Monoclinic Mn2Fe5Ni3 from first principles

The starting structure is that of NiFe (P4/mmm), with 2/5 of the Ni replaced by Mn in one ordered arrangement.

We optimised the atoms and lattice with plane-wave PBEsol in our DFT code, keeping the symmetry. We then ran r2SCAN (VASP) on the result. For comparison we relaxed it with the machine-learned potential MACE-MPA-0.

Computing times, on virtual CPUs of a shared AMD EPYC server
Method | k-points | One run
PBEsol (our DFT code) | 7×12×3 | 85 s on 2 CPUs
r2SCAN (VASP) | 7×12×3 | not given
MACE-MPA-0 | n/a | under 1 s on 1 CPU
PBEsol+DMFT (w2dynamics) | 14×8×4 | not given
One run is the wall time to compute the 10-atom cell from scratch, at fixed geometry with those k-points, plus any analysis of its bands, orbitals and charges, which differs between methods. DMFT's k-points and times are for primitive cells, which can have fewer atoms, and one run covers its bands and all the iterations of its loop.

The formation energy's elemental references include antiferromagnetic fcc Mn. The density of states is a broadened average over interpolated bands, and can be 20% or more from the value at the Fermi level itself. Bulk Mn2Fe5Ni3 was computed with parallel spins. At its relaxed geometry under PBEsol, the lower of two antiparallel starts ends about 15 meV per magnetic atom higher, and no other order was tried.

The crystal is monoclinic (P2/m). Its primitive cell in POSCAR format:
Mn2Fe5Ni3
1.0
4.2879 0 -0.0418
0 2.4522 0
-1.4686 0 10.06
Mn Fe Ni
2 5 3
Direct
0.7984 0.5 0.4033
0.2016 0.5 0.5967
0.7004 0 0.5971
0.0986 0 0.7976
0.5 0 0
0.9014 0 0.2024
0.2996 0 0.4029
0.6005 0.5 0.7996
0 0.5 0
0.3995 0.5 0.2004

Property | Method and value
Formation energy (eV/atom) | MACE-MPA-0 gives 0.009
Spin moment per atom (μB) | r2SCAN gives 2.14
Volume per atom (Å³) | MACE-MPA-0 gives 11.25
Bulk modulus (GPa) | MACE-MPA-0 gives 157
Density of states at E_F (states/eV per atom) | r2SCAN gives 0.68

The hybrid HSE06 in our DFT code has no result, as its electronic state failed the program's own checks. Dynamical mean-field theory (PBEsol+DMFT in w2dynamics; U = 6.6 eV and J = 0.82 eV on Fe d; U = 6 eV and J = 0.76 eV on Mn d; U = 8.5 eV and J = 0.93 eV on Ni d) describes the paramagnet at 600 K. Such results depend on U and J. The paramagnet is a metal whose carriers scatter off the localised d electrons of Fe, so no mass enhancement is given. It has unscreened d moments of up to 1.9 μB.

At 0 K, MACE-MPA-0 finds no imaginary vibration in a supercell of 80 atoms.